Relaxed structures: CrO2

One point defect at a time was put into CrO2: O vacancy; Cr vacancy; O interstitial. The perfect cell has 24 atoms. Its lattice was held, and the atoms relaxed.

CrO2 (P42/mnm), spin-polarized, relaxed in PBEsol (Quantum ESPRESSO):
{"group": "P4_2/mnm", "cell": {"a": 4.397, "c": 2.89}, "sites": [["Cr", "2b", 0, 0, 0.5], ["O", "4g", 0.1967, 0.8033, 0]]}

A neutral O vacancy in CrO2 (P42/mnm), 24-atom cell, spin-polarized, relaxed in PBEsol (Quantum ESPRESSO):
{"group": "Imm2", "cell": {"a": 6.218, "b": 11.559, "c": 6.218}, "sites": [["Cr", "2a", 0, 0, 0.5443], ["Cr", "2b", 0, 0.5, 0.4971], ["Cr", "4d", 0, 0.1377, 0.9939], ["Cr", "4d", 0, 0.2494, 0.4945], ["Cr", "4d", 0, 0.3788, 0.9947], ["O", "2a", 0, 0, 0.8274], ["O", "2b", 0, 0.5, 0.1945], ["O", "2b", 0, 0.5, 0.7981], ["O", "4d", 0, 0.252, 0.798], ["O", "4d", 0, 0.2561, 0.1951], ["O", "8e", 0.1922, 0.1198, 0.4921], ["O", "8e", 0.2018, 0.3755, 0.5053]]}

A neutral Cr vacancy in CrO2 (P42/mnm), 24-atom cell, spin-polarized, relaxed in PBEsol (Quantum ESPRESSO):
{"group": "Immm", "cell": {"a": 6.218, "b": 6.218, "c": 11.559}, "sites": [["Cr", "2c", 0, 0, 0.5], ["Cr", "4i", 0, 0, 0.2378], ["Cr", "4j", 0, 0.5, 0.1279], ["Cr", "4j", 0, 0.5, 0.3809], ["O", "4e", 0.1831, 0.5, 0.5], ["O", "4f", 0.1937, 0.5, 0], ["O", "8l", 0, 0.1924, 0.3742], ["O", "8l", 0, 0.2118, 0.1426], ["O", "8m", 0.2005, 0.5, 0.2552]]}

A neutral O interstitial in CrO2 (P42/mnm), 24-atom cell, spin-polarized, relaxed in PBEsol (Quantum ESPRESSO):
25
Lattice="-4.3966 4.3966 0 -4.3966 -4.3966 0 4.3966 0 5.7797" pbc="T T T"
Cr -2.242 -2.153 0.035
O -0.923 -0.797 0.019
O -7.164 -0.618 1.025
Cr -4.441 0.004 1.442
Cr -0.124 0.12 1.441
O -3.102 -1.287 1.462
O -5.77 1.391 1.451
O -1.403 1.396 1.454
O -3.452 2.746 1.69
Cr -2.268 -2.139 2.886
O -5.324 -0.855 2.899
O -0.986 -0.766 2.928
O -3.558 0.837 2.938
O 0.795 0.919 2.889
Cr -2.184 2.138 3.009
O -1.445 -3.024 4.32
O -3.154 -1.296 4.335
O 1.346 -1.285 4.327
Cr 0.002 -0.011 4.334
Cr -4.476 0.059 4.338
O -1.343 1.34 4.429
O 0.681 -3.296 5.706
O -0.785 -0.91 5.726
Cr 2.112 2.23 5.73
O 0.846 0.861 5.766
